Sr3Se2Te (P-3m1)

The starting structure is a calculated one from the Open Quantum Materials Database.

Method
The geometry is from r2SCAN (VASP, 520 eV cutoff) under symmetry constraints. Single-point runs followed with the hybrid HSE06 (VASP).

Computing times, on virtual CPUs of a shared Intel Xeon server
Method | k-points | One run
r2SCAN (VASP) | 6×6×2 | not given
GLLB-SC (GPAW) | 6×6×2 | 81 s on 2 CPUs
HSE06 (VASP) | 4×4×1 | not given
DD-RSH-CAM (VASP) | 4×4×1 | not given
One run is the wall time to compute the 6-atom cell from scratch, at fixed geometry with those k-points, plus any analysis of its bands, orbitals and charges, which differs between methods. One run of DD-RSH-CAM (VASP) leaves out the run for its permittivity.

Spin-orbit coupling is left out of the gap, though the crystal holds Te. A mobility here is the drift mobility that phonons alone allow, with no impurities, defects or alloy disorder; a Hall mobility can be 0.6 to 2 times that. It is from the Boltzmann equation at the r2SCAN geometry, with bands fitted to a separate HSE06 run and spin–orbit coupling added. The phonons and couplings are PBEsol's, as the program for them takes no meta-GGA. The phonons are adjusted to match the speeds of sound and zone-centre vibrations of r2SCAN (VASP), and PBEsol's permittivity is lowered by a rule tuned to measured ones. In tests with r2SCAN the mobility was 0.7 to 1.2 times the highest measured one for the purest crystals (Si, Ge, GaAs and InP). Across 33 crystals this ratio was typically 1.3, as it was with PBEsol, and between 0.8 and 5 in four cases out of five. A change of under about 10% can be numerical.

Structure
The crystal is trigonal (P-3m1). Its primitive cell in POSCAR format:
Sr3Se2Te
1.0
4.537 0 0
-2.2685 3.9291 0
0 0 11.1476
Se Sr Te
2 3 1
Direct
0.3333 0.6667 0.8401
0.6667 0.3333 0.1599
0 0 0
0.3333 0.6667 0.3195
0.6667 0.3333 0.6805
0 0 0.5

Properties
Band gap (eV): r2SCAN gives 2.18, HSE06 gives 2.57
Formation energy (eV/atom): r2SCAN gives −2.250
Volume per atom (Å³): r2SCAN gives 33.12
Electron mobility at 300 K (mean over directions), in cm²/(V s): r2SCAN gives 55.2

In r2SCAN the gap is indirect; the valence edge is mainly Te p and Se p; the conduction edge is mainly Sr d. GLLB-SC in the program GPAW disagrees on the band gap, giving 3.65 eV. SOGGA typically makes a semiconductor's gap 1.2 eV too narrow. SOGGA in the program VASP disagrees on the band gap, giving 1.52 eV.

Stability
At 0 K, r2SCAN finds no imaginary vibration at the zone centre.